Relaxed structures: BaMgLaTaO6

In BaMgLaTaO6, every La atom was replaced by Y or Bi. Each began in the structure of BaMgLaTaO6, and the atoms and the lattice relaxed within its symmetry.

BaMgLaTaO6 (F-43m), unstable to distortion according to a learned potential, relaxed in HSE06 (VASP):
{"group": "F-43m", "cell": {"a": 8.034}, "sites": [["Ba", "4a", 0, 0, 0], ["La", "4b", 0, 0, 0.5], ["Mg", "4c", 0.25, 0.25, 0.25], ["O", "24g", 0.0045, 0.25, 0.75], ["Ta", "4d", 0.25, 0.25, 0.75]]}

BaMgLaTaO6 (F-43m), unstable to distortion according to a learned potential, relaxed in PBEsol (Quantum ESPRESSO):
{"group": "F-43m", "cell": {"a": 8.006}, "sites": [["Ba", "4a", 0, 0, 0], ["La", "4b", 0, 0, 0.5], ["Mg", "4c", 0.25, 0.25, 0.25], ["O", "24g", 0.0041, 0.25, 0.75], ["Ta", "4d", 0.25, 0.25, 0.75]]}

BaMgLaTaO6 (F-43m), unstable to distortion according to a learned potential, relaxed in r2SCAN (VASP):
{"group": "F-43m", "cell": {"a": 8.048}, "sites": [["Ba", "4a", 0, 0, 0], ["La", "4b", 0, 0, 0.5], ["Mg", "4c", 0.25, 0.25, 0.25], ["O", "24g", 0.004, 0.25, 0.75], ["Ta", "4d", 0.25, 0.25, 0.75]]}

BaMgLaTaO6 (F-43m), unstable to distortion according to a learned potential, relaxed in BEEF-vdW (VASP):
{"group": "F-43m", "cell": {"a": 8.13}, "sites": [["Ba", "4a", 0, 0, 0], ["La", "4b", 0, 0, 0.5], ["Mg", "4c", 0.25, 0.25, 0.25], ["O", "24g", 0.0046, 0.25, 0.75], ["Ta", "4d", 0.25, 0.25, 0.75]]}

BaMgLaTaO6 (F-43m), unstable to distortion according to a learned potential, relaxed in LDA (GPAW):
{"group": "F-43m", "cell": {"a": 7.939}, "sites": [["Ba", "4a", 0, 0, 0], ["La", "4b", 0, 0, 0.5], ["Mg", "4c", 0.25, 0.25, 0.25], ["O", "24g", 0.0034, 0.25, 0.75], ["Ta", "4d", 0.25, 0.25, 0.75]]}

BaMgYTaO6 (F-43m), unstable to distortion according to a learned potential, relaxed in PBEsol (Quantum ESPRESSO):
{"group": "F-43m", "cell": {"a": 7.944}, "sites": [["Ba", "4a", 0, 0, 0], ["Mg", "4c", 0.25, 0.25, 0.25], ["O", "24g", 0.0031, 0.25, 0.75], ["Ta", "4d", 0.25, 0.25, 0.75], ["Y", "4b", 0, 0, 0.5]]}

BaMgYTaO6 (F-43m), unstable to distortion according to a learned potential, relaxed in r2SCAN (VASP):
{"group": "F-43m", "cell": {"a": 7.978}, "sites": [["Ba", "4a", 0, 0, 0], ["Mg", "4c", 0.25, 0.25, 0.25], ["O", "24g", 0.0028, 0.25, 0.75], ["Ta", "4d", 0.25, 0.25, 0.75], ["Y", "4b", 0, 0, 0.5]]}

BaMgYTaO6 (F-43m), unstable to distortion according to a learned potential, relaxed in BEEF-vdW (VASP):
{"group": "F-43m", "cell": {"a": 8.063}, "sites": [["Ba", "4a", 0, 0, 0], ["Mg", "4c", 0.25, 0.25, 0.25], ["O", "24g", 0.0035, 0.25, 0.75], ["Ta", "4d", 0.25, 0.25, 0.75], ["Y", "4b", 0, 0, 0.5]]}

BaMgYTaO6 (F-43m), unstable to distortion according to a learned potential, relaxed in LDA (GPAW):
{"group": "F-43m", "cell": {"a": 7.872}, "sites": [["Ba", "4a", 0, 0, 0], ["Mg", "4c", 0.25, 0.25, 0.25], ["O", "24g", 0.0023, 0.25, 0.75], ["Ta", "4d", 0.25, 0.25, 0.75], ["Y", "4b", 0, 0, 0.5]]}

BaMgBiTaO6 (F-43m), unstable to distortion according to a learned potential, relaxed in PBEsol (Quantum ESPRESSO):
{"group": "F-43m", "cell": {"a": 8.004}, "sites": [["Ba", "4a", 0, 0, 0], ["Bi", "4b", 0, 0, 0.5], ["Mg", "4c", 0.25, 0.25, 0.25], ["O", "24g", 0.0038, 0.25, 0.75], ["Ta", "4d", 0.25, 0.25, 0.75]]}

BaMgBiTaO6 (F-43m), unstable to distortion according to a learned potential, relaxed in r2SCAN (VASP):
{"group": "F-43m", "cell": {"a": 8.035}, "sites": [["Ba", "4a", 0, 0, 0], ["Bi", "4b", 0, 0, 0.5], ["Mg", "4c", 0.25, 0.25, 0.25], ["O", "24g", 0.0035, 0.25, 0.75], ["Ta", "4d", 0.25, 0.25, 0.75]]}

BaMgBiTaO6 (F-43m), unstable to distortion according to a learned potential, relaxed in BEEF-vdW (VASP):
{"group": "F-43m", "cell": {"a": 8.131}, "sites": [["Ba", "4a", 0, 0, 0], ["Bi", "4b", 0, 0, 0.5], ["Mg", "4c", 0.25, 0.25, 0.25], ["O", "24g", 0.0044, 0.25, 0.75], ["Ta", "4d", 0.25, 0.25, 0.75]]}

BaMgBiTaO6 (F-43m), unstable to distortion according to a learned potential, relaxed in LDA (GPAW):
{"group": "F-43m", "cell": {"a": 7.931}, "sites": [["Ba", "4a", 0, 0, 0], ["Bi", "4b", 0, 0, 0.5], ["Mg", "4c", 0.25, 0.25, 0.25], ["O", "24g", 0.0031, 0.25, 0.75], ["Ta", "4d", 0.25, 0.25, 0.75]]}

BaMgYTaO6 (F-43m), held on the lattice of BaMgLaTaO6, relaxed in HSE06 (VASP):
{"group": "F-43m", "cell": {"a": 8.034}, "sites": [["Ba", "4a", 0, 0, 0], ["Mg", "4c", 0.25, 0.25, 0.25], ["O", "24g", 0.0043, 0.25, 0.75], ["Ta", "4d", 0.25, 0.25, 0.75], ["Y", "4b", 0, 0, 0.5]]}

BaMgYTaO6 (F-43m), held on the lattice of BaMgLaTaO6, relaxed in PBEsol (Quantum ESPRESSO):
{"group": "F-43m", "cell": {"a": 8.006}, "sites": [["Ba", "4a", 0, 0, 0], ["Mg", "4c", 0.25, 0.25, 0.25], ["O", "24g", 0.0039, 0.25, 0.75], ["Ta", "4d", 0.25, 0.25, 0.75], ["Y", "4b", 0, 0, 0.5]]}

BaMgYTaO6 (F-43m), held on the lattice of BaMgLaTaO6, relaxed in r2SCAN (VASP):
{"group": "F-43m", "cell": {"a": 8.049}, "sites": [["Ba", "4a", 0, 0, 0], ["Mg", "4c", 0.25, 0.25, 0.25], ["O", "24g", 0.0037, 0.25, 0.75], ["Ta", "4d", 0.25, 0.25, 0.75], ["Y", "4b", 0, 0, 0.5]]}

BaMgYTaO6 (F-43m), held on the lattice of BaMgLaTaO6, relaxed in BEEF-vdW (VASP):
{"group": "F-43m", "cell": {"a": 8.13}, "sites": [["Ba", "4a", 0, 0, 0], ["Mg", "4c", 0.25, 0.25, 0.25], ["O", "24g", 0.0044, 0.25, 0.75], ["Ta", "4d", 0.25, 0.25, 0.75], ["Y", "4b", 0, 0, 0.5]]}

BaMgYTaO6 (F-43m), held on the lattice of BaMgLaTaO6, relaxed in LDA (GPAW):
{"group": "F-43m", "cell": {"a": 7.939}, "sites": [["Ba", "4a", 0, 0, 0], ["Mg", "4c", 0.25, 0.25, 0.25], ["O", "24g", 0.0032, 0.25, 0.75], ["Ta", "4d", 0.25, 0.25, 0.75], ["Y", "4b", 0, 0, 0.5]]}
